Crystal record: Sc2SnSeS3 (Cm)

This crystal was built from Y2SnTe4 (C2/m) by replacing Te by Se, then replacing Y by Sc, then replacing 75% of the Se by S in an ordered pattern.

How was it computed?
The geometry is from r2SCAN (500 eV cutoff) under symmetry constraints. Values from the hybrid HSE06, PBEsol and the machine-learned potential PET-OMat-S follow a separate relaxation.

Computing times, on virtual CPUs of a shared AMD EPYC server
Method | k-points | One run
r2SCAN | 7×4×7 | 2 min on 1 CPU
PBEsol | 7×4×7 | 59 s on 1 CPU
r2SCAN+SOC | 7×4×7 | 2.6 min on 2 CPUs
HSE06 | 4×3×4 | 2 min on 1 CPU
PET-OMat-S | n/a | under 1 s on 1 CPU
One run is the wall time to compute the 7-atom cell from scratch, at fixed geometry with those k-points, plus any analysis of its bands, orbitals and charges, which differs between methods. Semilocal runs correct the energies, forces and stresses of HSE06 for a coarse k-mesh, and a single run's time leaves them out.

The formation energy's elemental references include the S8 molecule. The HSE06 k-mesh is coarse, which can put its gap about 0.05 eV off.

Where are the atoms?
The crystal is monoclinic (Cm). Its primitive cell in fractional coordinates:
a, b, c = 3.82, 6.534, 7.88 Å; α, β, γ = 114.67°, 104.03°, 90°
Sc 0.2674 0.2794 0.5348
Sc 0.7415 0.7247 0.483
Sn 0.0063 0.0224 0.0125
S 0.1463 0.465 0.2926
S 0.8582 0.5326 0.7163
S 0.3438 0.0023 0.6876
Se 0.6366 0.9735 0.2732

Sn has 4 S at 2.76 to 3.09 and 2 Se at 2.88 Å.

What does the calculation predict?
Property | r2SCAN | HSE06 | PBEsol | PET-OMat-S
Band gap (eV) | 0.59 | 0.98 | 0.20 | n/a
Formation energy (eV/atom) | −1.633 | −1.596 | −1.466 | −1.435
Volume per atom (Å³) | 24.61 | 24.72 | 23.66 | 24.77
Bulk modulus (GPa) | n/a | n/a | 52 | 44
Harmonic-mean electron mass (m_e) | 0.449 | 0.412 | n/a | n/a
Harmonic-mean hole mass (m_e) | 0.59 | 0.45 | n/a | n/a

In r2SCAN the gap is indirect; the valence edge is mainly S p and Se p; the conduction edge is mainly Sc d and Sn p.

What is known of its stability?
At 0 K, r2SCAN finds no imaginary vibration at the zone centre. Its r2SCAN energy of mixing from Sc2SnSe4 and Sc2SnS4 in the C2/m structure is −3 meV/atom.